Crystal record: Rb3KIn4As4H4 (R3m)

This crystal was derived from KInSbH (R3m) by replacing 75% of the K by Rb in an ordered pattern, then replacing Sb by As.

The geometry is from HSE06 (VASP, 520 eV cutoff) under symmetry constraints. Values from r2SCAN (VASP), the machine-learned potential PET-OMAD-S and PBEsol (GPAW) follow a separate relaxation.

Computing times, on virtual CPUs of a shared Intel Xeon server
Method | k-points | One run
HSE06 (VASP) | 2×2×2 | not given
PBEsol (GPAW) | 4×4×4 | 3.8 min on 2 CPUs
r2SCAN (VASP) | 4×4×4 | not given
PET-OMAD-S | n/a | under 1 s on 1 CPU
One run is the wall time to compute the 16-atom cell from scratch, at fixed geometry with those k-points, plus any analysis of its bands, orbitals and charges, which differs between methods. Semilocal runs correct the energies, forces and stresses of HSE06 (VASP) for a coarse k-mesh, and a single run's time leaves them out.

The HSE06 k-mesh is coarse, which can put its gap about 0.05 eV off.

The crystal is trigonal, R3m (No. 160, hexagonal axes), with a = 8.635 Å, c = 19.600 Å. Its sites are H 9b (0.0144, 0.5072, 0.1085), 3a (0, 0, 0.1070); Rb 9b (0.3345, 0.1673, 0.1734); K 3a (0, 0, 0.5120); In 9b (0.0041, 0.5021, 0.0153), 3a (0, 0, 0.0140); As 3a (0, 0, 0.2980), 9b (0.0023, 0.5012, 0.3020). Rb has 3 H at 2.82 to 2.84 Å; K has 3 H at 2.75 Å; In has 3 As at 2.65 to 2.66 and 1 H at 1.82 to 1.83 Å.

Property | HSE06 | r2SCAN | PET-OMAD-S | PBEsol
Band gap (eV) | 1.51 | 1.19 | n/a | 0.82
Formation energy (eV/atom) | −0.395 | −0.452 | −0.324 | −0.321
Volume per atom (Å³) | 26.37 | 26.22 | 25.53 | 25.35
Bulk modulus (GPa) | n/a | n/a | 27 | n/a
Harmonic-mean electron mass (m_e) | 0.109 | 0.101 | n/a | 0.077

In HSE06 the gap is direct; the valence edge is mainly As p and In p; the conduction edge is mainly In s and As s.

At 0 K, PET-OMAD-S finds no imaginary vibration at the zone centre.